Crystal record: Hg4Zn4Se5S3 (P1)

Hg4Zn4Se5S3 was derived from HgZnS2 (Pna21) by replacing 62.5% of the S by Se in an ordered pattern.

How was it computed?
Structure relaxed by r2SCAN in our DFT code. Relaxed separately: the hybrid HSE06 (our DFT code).

Computing times, on virtual CPUs of a shared Intel Xeon server
Method | k-points | One run
r2SCAN (our DFT code) | 4×3×4 | 3.2 min on 8 CPUs
r2SCAN+D4 (our DFT code) | 4×3×4 | 4.6 min on 4 CPUs
HSE06 (our DFT code) | 3×2×3 | 4 min on 4 CPUs
One run is the wall time to compute the 16-atom cell from scratch, at fixed geometry with those k-points, plus any analysis of its bands, orbitals and charges, which differs between methods. Semilocal runs correct the energies, forces and stresses of HSE06 (our DFT code) for a coarse k-mesh, and a single run's time leaves them out.

Spin-orbit coupling is left out of the properties listed below, though the crystal holds Hg. The formation energy's elemental references include the S8 molecule. The HSE06 k-mesh is coarse, which can put its gap about 0.05 eV off.

Where are the atoms?
The crystal is triclinic (P1). Its primitive cell in POSCAR format:
Hg4Zn4Se5S3
1.0
-7.1189 0.0064 -0.0052
0.0074 -8.2193 0.0089
0.0049 -0.0073 6.7208
S Se Zn Hg
3 5 4 4
Direct
0.066 0.6119 0.6429
0.9353 0.3913 0.1444
0.5674 0.8856 0.6435
0.4338 0.1115 0.146
0.097 0.1391 0.6101
0.9006 0.8579 0.1086
0.3986 0.6382 0.1093
0.6023 0.3642 0.61
0.0725 0.6163 0.9915
0.9302 0.3845 0.4928
0.429 0.1179 0.5114
0.5754 0.8746 0.9899
0.0842 0.1293 0.0069
0.9057 0.872 0.5052
0.4038 0.6273 0.5059
0.5983 0.3784 0.0063

What is known of its stability?
At 0 K, r2SCAN finds no imaginary vibration at the zone centre.

What does the calculation predict?
Property | Method and value
Band gap (eV) | r2SCAN gives 0.67, HSE06 gives 1.21
Formation energy (eV/atom) | r2SCAN gives −0.564, HSE06 gives −0.592
Volume per atom (Å³) | r2SCAN gives 24.58, HSE06 gives 24.79
Harmonic-mean electron mass (m_e) | r2SCAN gives 0.074, HSE06 gives 0.100

In r2SCAN the gap is direct; the valence edge is mainly Se p and S p; the conduction edge is mainly Hg s and Zn s. vdW-DF3-opt1 typically makes a semiconductor's gap 1.2 eV too narrow. VdW-DF3-opt1 in the program Quantum ESPRESSO disagrees on the band gap, giving 0.09 eV. Local-orbital LDA in the program CP2K disagrees on the band gap, giving 0.18 eV. The hybrid DD-RSH-CAM in the program VASP has no result, as it needs a permittivity, and no sound one was reached.